Pt4Se5STe2 (P1)

This crystal was derived from Pt2Se3Te (Cm; itself made from PtSe2 by substitution) by replacing 16.7% of the Se by S in an ordered pattern.

Structure relaxed by r2SCAN+D3(BJ) in our DFT code. Also run on that structure: the hybrid HSE06+D3(BJ) (our DFT code). Relaxed separately: rVV10 (our DFT code).

Computing times, on virtual CPUs of a shared AMD EPYC server
Method | k-points | One run
r2SCAN+D3(BJ) (our DFT code) | 5×5×5 | 2.7 min on 2 CPUs
r2SCAN+D3(BJ) (VASP) | 5×5×5 | not given
rVV10 (our DFT code) | 5×5×5 | 3.7 min on 1 CPU
HSE06+D3(BJ) (our DFT code) | 5×5×5 | 2.2 min on 8 CPUs
One run is the wall time to compute the 12-atom cell from scratch, at fixed geometry with those k-points, plus any analysis of its bands, orbitals and charges, which differs between methods.

The formation energy's elemental references include the S8 molecule. HSE06+D3(BJ) tends to make a metal's bands too wide and its moments too large, so a GGA is often nearer to measurement. The density of states is a broadened average over interpolated bands, and can be 20% or more from the value at the Fermi level itself.

The crystal is triclinic (P1). Its primitive cell in POSCAR format:
Pt4Se5STe2
1.0
-2.9543 1.8956 -5.3892
-6.1181 -1.8989 0.3533
-3.1606 3.792 5.7426
S Se Te Pt
1 5 2 4
Direct
0.9435 0.2753 0.1667
0.4575 0.7879 0.6649
0.5461 0.2135 0.3334
0.0535 0.7208 0.8341
0.465 0.7996 0.1699
0.9637 0.3014 0.6674
0.0296 0.6935 0.3323
0.529 0.1962 0.8317
0.0032 0.0044 0.0004
0.5043 0.4999 0.4977
0.9993 0.0061 0.4978
0.5054 0.5014 0.0038

Its r2SCAN+D3(BJ) energy of mixing from Pt2Se3Te and Pt2S3Te in the Cm structure is +6 meV/atom.

Property | Method and value
Formation energy (eV/atom) | r2SCAN+D3(BJ) gives −0.426, rVV10 gives −0.347
Volume per atom (Å³) | r2SCAN+D3(BJ) gives 21.50, rVV10 gives 22.69
Density of states within 0.4 eV of E_F (states/eV per atom) | r2SCAN+D3(BJ) gives 0.26, HSE06+D3(BJ) gives 0.18, rVV10 gives 0.32

It has no band gap in r2SCAN+D3(BJ), and the states at the Fermi level are mainly Se p and Pt d. It has none in HSE06+D3(BJ) either.